Relaxed structures: MoIrGe2

Biaxial strain was applied to MoIrGe2 in the (001) plane. Positive strain is tensile. The atoms and the rest of the lattice relaxed, so that the only stress is the imposed one.

MoIrGe2 (P21), -0.8% biaxial strain in the (001) plane, relaxed in r2SCAN (VASP):
{"group": "P2_1", "cell": {"a": 4.893, "b": 4.802, "c": 5.166, "beta": 90.05}, "sites": [["Ge", "2a", 0.097, 0.0914, 0.837], ["Ge", "2a", 0.4099, 0.91, 0.3292], ["Ir", "2a", 0.3724, 0.3816, 0.126], ["Mo", "2a", 0.1185, 0.617, 0.6183]]}

MoIrGe2 (P21), -0.8% biaxial strain in the (001) plane, relaxed in PBEsol (GPAW):
{"group": "P2_1", "cell": {"a": 4.895, "b": 4.804, "c": 5.047, "beta": 90.04}, "sites": [["Ge", "2a", 0.0927, 0.4075, 0.1579], ["Ge", "2a", 0.4114, 0.5911, 0.6646], ["Ir", "2a", 0.3788, 0.1174, 0.8687], ["Mo", "2a", 0.1144, 0.884, 0.3765]]}

MoIrGe2 (P21), -1.6% biaxial strain in the (001) plane, relaxed in r2SCAN (VASP):
{"group": "P2_1", "cell": {"a": 4.853, "b": 4.764, "c": 5.24, "beta": 90.12}, "sites": [["Ge", "2a", 0.1012, 0.0912, 0.8335], ["Ge", "2a", 0.4074, 0.9096, 0.3253], ["Ir", "2a", 0.3705, 0.3836, 0.1246], ["Mo", "2a", 0.1195, 0.6156, 0.6163]]}

MoIrGe2 (P21), -1.6% biaxial strain in the (001) plane, relaxed in PBEsol (GPAW):
{"group": "P2_1", "cell": {"a": 4.855, "b": 4.765, "c": 5.116, "beta": 90.08}, "sites": [["Ge", "2a", 0.0961, 0.0924, 0.8395], ["Ge", "2a", 0.4106, 0.9084, 0.3329], ["Ir", "2a", 0.3773, 0.3843, 0.13], ["Mo", "2a", 0.1147, 0.6149, 0.6213]]}

MoIrGe2 (P21), -2.4% biaxial strain in the (001) plane, relaxed in r2SCAN (VASP):
{"group": "P2_1", "cell": {"a": 4.814, "b": 4.725, "c": 5.309, "beta": 90.18}, "sites": [["Ge", "2a", 0.1043, 0.0913, 0.8311], ["Ge", "2a", 0.4054, 0.9091, 0.3222], ["Ir", "2a", 0.3693, 0.3851, 0.1235], ["Mo", "2a", 0.12, 0.6146, 0.6145]]}

MoIrGe2 (P21), -2.4% biaxial strain in the (001) plane, relaxed in PBEsol (GPAW):
{"group": "P2_1", "cell": {"a": 4.816, "b": 4.726, "c": 5.184, "beta": 90.18}, "sites": [["Ge", "2a", 0.0991, 0.0924, 0.8371], ["Ge", "2a", 0.4094, 0.9079, 0.3304], ["Ir", "2a", 0.376, 0.3858, 0.1288], ["Mo", "2a", 0.1149, 0.6139, 0.6193]]}

MoIrGe2 (P21), -2.4% biaxial strain in the (001) plane, other dimensions held, relaxed in r2SCAN (VASP):
{"group": "P2_1", "cell": {"a": 4.814, "b": 4.725, "c": 5.091, "beta": 90.05}, "sites": [["Ge", "2a", 0.0961, 0.4072, 0.1593], ["Ge", "2a", 0.4107, 0.5926, 0.6677], ["Ir", "2a", 0.3786, 0.1149, 0.8693], ["Mo", "2a", 0.1143, 0.8853, 0.3784]]}

MoIrGe2 (P21), -2.4% biaxial strain in the (001) plane, other dimensions held, relaxed in PBEsol (GPAW):
{"group": "P2_1", "cell": {"a": 4.816, "b": 4.726, "c": 4.98, "beta": 90.17}, "sites": [["Ge", "2a", 0.0923, 0.4064, 0.1551], ["Ge", "2a", 0.4119, 0.5931, 0.6623], ["Ir", "2a", 0.3842, 0.1141, 0.865], ["Mo", "2a", 0.1107, 0.8864, 0.3738]]}
